Relaxed structures: GeO2

In GeO2, every Ge atom was replaced by Si, Ti or Sn. Each began in the structure of GeO2, and the atoms and the lattice relaxed within its symmetry.

GeO2 (Ama2), relaxed in PBEsol+D3(BJ) (GPAW):
{"group": "Ama2", "cell": {"a": 8.56, "b": 8.835, "c": 5.008}, "sites": [["Ge", "8c", 0.0643, 0.164, 0], ["O", "4a", 0, 0, 0.1722], ["O", "4b", 0.25, 0.1499, 0.8472], ["O", "8c", 0.0721, 0.3109, 0.2387]]}

SiO2 (Ama2), relaxed in r2SCAN (VASP):
{"group": "Ama2", "cell": {"a": 8.311, "b": 8.812, "c": 4.994}, "sites": [["O", "4a", 0, 0, 0.0949], ["O", "4b", 0.25, 0.1577, 0.9177], ["O", "8c", 0.0406, 0.283, 0.2426], ["Si", "8c", 0.0627, 0.1646, 0.9994]]}

TiO2 (P63/mmc), relaxed in r2SCAN (VASP):
{"group": "P6_3/mmc", "cell": {"a": 5.915, "c": 9.643}, "sites": [["O", "2c", "1/3", "2/3", 0.25], ["O", "6g", 0, 0.5, 0], ["Ti", "4f", "1/3", "2/3", 0.0623]]}

SnO2 (Ama2), relaxed in r2SCAN (VASP):
{"group": "Ama2", "cell": {"a": 9.7, "b": 9.749, "c": 5.765}, "sites": [["O", "4a", 0, 0, 0.8493], ["O", "4b", 0.25, 0.3405, 0.6279], ["O", "8c", 0.0596, 0.192, 0.2623], ["Sn", "8c", 0.0646, 0.3329, 0.5008]]}

SnO2 (Ama2), relaxed in PBEsol (VASP):
{"group": "Ama2", "cell": {"a": 9.622, "b": 9.673, "c": 5.755}, "sites": [["O", "4a", 0, 0, 0.8437], ["O", "4b", 0.25, 0.3391, 0.6371], ["O", "8c", 0.0641, 0.19, 0.2605], ["Sn", "8c", 0.0646, 0.3322, 0.5008]]}

SnO2 (Ama2), relaxed in PBEsol+D3(BJ) (GPAW):
{"group": "Ama2", "cell": {"a": 9.59, "b": 9.038, "c": 5.67}, "sites": [["O", "4a", 0, 0, 0.8251], ["O", "4b", 0.25, 0.3332, 0.6489], ["O", "8c", 0.0667, 0.1755, 0.2616], ["Sn", "8c", 0.0669, 0.3284, 0.503]]}

TiO2 (Ama2), held on the lattice of GeO2, relaxed in r2SCAN (VASP):
{"group": "Ama2", "cell": {"a": 8.609, "b": 8.968, "c": 5.082}, "sites": [["O", "4a", 0, 0, 0.1821], ["O", "4b", 0.25, 0.1383, 0.8471], ["O", "8c", 0.0734, 0.3122, 0.2345], ["Ti", "8c", 0.0631, 0.1621, 0.9992]]}

TiO2 (Ama2), held on the lattice of GeO2, relaxed in PBEsol (VASP):
{"group": "Ama2", "cell": {"a": 8.602, "b": 8.956, "c": 5.097}, "sites": [["O", "4a", 0, 0, 0.1804], ["O", "4b", 0.25, 0.1375, 0.8503], ["O", "8c", 0.0724, 0.3121, 0.2338], ["Ti", "8c", 0.0628, 0.1622, 0.9992]]}
